Relaxed structures: Mg3ZnSeTe3

In Mg3ZnSeTe3, a fraction x of the Mg atoms was replaced by Hg. Every composition used one cell of 8 atoms with 3 of these sites, and the atoms and the lattice relaxed.

Mg3ZnSeTe3 (Cm), relaxed in r2SCAN (our DFT code):
{"group": "Cm", "cell": {"a": 14.674, "b": 4.416, "c": 7.657, "beta": 99.71}, "sites": [["Mg", "2a", 0.2489, 0, 0.7549], ["Mg", "2a", 0.2608, 0.5, 0.2486], ["Mg", "2a", 0.4943, 0, 0.48], ["Se", "2a", 0.4397, 0.5, 0.3046], ["Te", "2a", 0.1811, 0, 0.0679], ["Te", "2a", 0.1864, 0.5, 0.5565], ["Te", "2a", 0.4417, 0, 0.8245], ["Zn", "2a", 0.497, 0.5, 0.013]]}

Mg3ZnSeTe3 (Cm), relaxed in SOGGA (VASP):
{"group": "Cm", "cell": {"a": 14.583, "b": 4.38, "c": 7.597, "beta": 99.61}, "sites": [["Mg", "2a", 0.2493, 0, 0.7558], ["Mg", "2a", 0.2614, 0.5, 0.2472], ["Mg", "2a", 0.4941, 0, 0.4805], ["Se", "2a", 0.4403, 0.5, 0.3036], ["Te", "2a", 0.1794, 0, 0.0679], ["Te", "2a", 0.1865, 0.5, 0.5558], ["Te", "2a", 0.4424, 0, 0.8263], ["Zn", "2a", 0.4964, 0.5, 0.0128]]}

Mg3ZnSeTe3 (Cm), relaxed in HISS (our DFT code):
{"group": "Cm", "cell": {"a": 14.65, "b": 4.406, "c": 7.641, "beta": 99.7}, "sites": [["Mg", "2a", 0.2489, 0, 0.7548], ["Mg", "2a", 0.2608, 0.5, 0.2486], ["Mg", "2a", 0.4944, 0, 0.4802], ["Se", "2a", 0.4396, 0.5, 0.3046], ["Te", "2a", 0.1812, 0, 0.0679], ["Te", "2a", 0.1864, 0.5, 0.5565], ["Te", "2a", 0.4416, 0, 0.8244], ["Zn", "2a", 0.497, 0.5, 0.0131]]}

Mg2HgZnSeTe3 (Cm), relaxed in PBEsol (our DFT code):
{"group": "Cm", "cell": {"a": 14.664, "b": 4.426, "c": 7.64, "beta": 99.83}, "sites": [["Hg", "2a", 0.4959, 0, 0.4932], ["Mg", "2a", 0.2475, 0, 0.7535], ["Mg", "2a", 0.2607, 0.5, 0.2419], ["Se", "2a", 0.4387, 0.5, 0.2976], ["Te", "2a", 0.1793, 0, 0.0653], ["Te", "2a", 0.1902, 0.5, 0.554], ["Te", "2a", 0.4403, 0, 0.831], ["Zn", "2a", 0.4972, 0.5, 0.0136]]}

Mg2HgZnSeTe3 (Cm), relaxed in SOGGA (VASP):
{"group": "Cm", "cell": {"a": 14.636, "b": 4.412, "c": 7.613, "beta": 99.82}, "sites": [["Hg", "2a", 0.496, 0, 0.4936], ["Mg", "2a", 0.2476, 0, 0.7536], ["Mg", "2a", 0.2612, 0.5, 0.2414], ["Se", "2a", 0.4391, 0.5, 0.2981], ["Te", "2a", 0.1788, 0, 0.0653], ["Te", "2a", 0.19, 0.5, 0.5533], ["Te", "2a", 0.4404, 0, 0.8311], ["Zn", "2a", 0.4969, 0.5, 0.0135]]}

Mg2HgZnSeTe3 (Cm), relaxed in HISS (our DFT code):
{"group": "Cm", "cell": {"a": 14.698, "b": 4.437, "c": 7.664, "beta": 99.83}, "sites": [["Hg", "2a", 0.4961, 0, 0.4924], ["Mg", "2a", 0.2475, 0, 0.7531], ["Mg", "2a", 0.2604, 0.5, 0.2435], ["Se", "2a", 0.4381, 0.5, 0.2982], ["Te", "2a", 0.1805, 0, 0.0654], ["Te", "2a", 0.1898, 0.5, 0.5548], ["Te", "2a", 0.44, 0, 0.8287], ["Zn", "2a", 0.4976, 0.5, 0.0138]]}

MgHg2ZnSeTe3 (Cm), relaxed in PBEsol (our DFT code):
{"group": "Cm", "cell": {"a": 14.754, "b": 4.446, "c": 7.627, "beta": 99.96}, "sites": [["Hg", "2a", 0.2484, 0, 0.7594], ["Hg", "2a", 0.4968, 0, 0.4899], ["Mg", "2a", 0.2622, 0.5, 0.2409], ["Se", "2a", 0.4385, 0.5, 0.2958], ["Te", "2a", 0.1773, 0, 0.073], ["Te", "2a", 0.189, 0.5, 0.5515], ["Te", "2a", 0.4419, 0, 0.8284], ["Zn", "2a", 0.4958, 0.5, 0.0112]]}

MgHg2ZnSeTe3 (Cm), relaxed in HISS (our DFT code):
{"group": "Cm", "cell": {"a": 14.783, "b": 4.454, "c": 7.658, "beta": 99.94}, "sites": [["Hg", "2a", 0.2481, 0, 0.7575], ["Hg", "2a", 0.4965, 0, 0.4901], ["Mg", "2a", 0.2617, 0.5, 0.2427], ["Se", "2a", 0.4378, 0.5, 0.2968], ["Te", "2a", 0.1792, 0, 0.072], ["Te", "2a", 0.1884, 0.5, 0.5516], ["Te", "2a", 0.4416, 0, 0.8272], ["Zn", "2a", 0.4967, 0.5, 0.0122]]}

Hg3ZnSeTe3 (Cm), relaxed in r2SCAN (our DFT code):
{"group": "Cm", "cell": {"a": 14.922, "b": 4.497, "c": 7.773, "beta": 99.79}, "sites": [["Hg", "2a", 0.2502, 0, 0.7565], ["Hg", "2a", 0.2597, 0.5, 0.2393], ["Hg", "2a", 0.4973, 0, 0.4926], ["Se", "2a", 0.4405, 0.5, 0.2982], ["Te", "2a", 0.1759, 0, 0.0636], ["Te", "2a", 0.1891, 0.5, 0.5549], ["Te", "2a", 0.4425, 0, 0.8311], ["Zn", "2a", 0.4946, 0.5, 0.0139]]}

Hg3ZnSeTe3 (Cm), relaxed in SOGGA (VASP):
{"group": "Cm", "cell": {"a": 14.736, "b": 4.444, "c": 7.676, "beta": 99.86}, "sites": [["Hg", "2a", 0.2506, 0, 0.7566], ["Hg", "2a", 0.2593, 0.5, 0.2403], ["Hg", "2a", 0.4969, 0, 0.4915], ["Se", "2a", 0.4405, 0.5, 0.2994], ["Te", "2a", 0.1761, 0, 0.0635], ["Te", "2a", 0.189, 0.5, 0.5553], ["Te", "2a", 0.4429, 0, 0.8302], ["Zn", "2a", 0.4945, 0.5, 0.0132]]}

Hg3ZnSeTe3 (Cm), relaxed in HISS (our DFT code):
{"group": "Cm", "cell": {"a": 14.782, "b": 4.478, "c": 7.721, "beta": 99.88}, "sites": [["Hg", "2a", 0.2499, 0, 0.7548], ["Hg", "2a", 0.2584, 0.5, 0.2407], ["Hg", "2a", 0.4972, 0, 0.4919], ["Se", "2a", 0.4402, 0.5, 0.3003], ["Te", "2a", 0.178, 0, 0.0637], ["Te", "2a", 0.1887, 0.5, 0.556], ["Te", "2a", 0.4423, 0, 0.8288], ["Zn", "2a", 0.4952, 0.5, 0.0139]]}
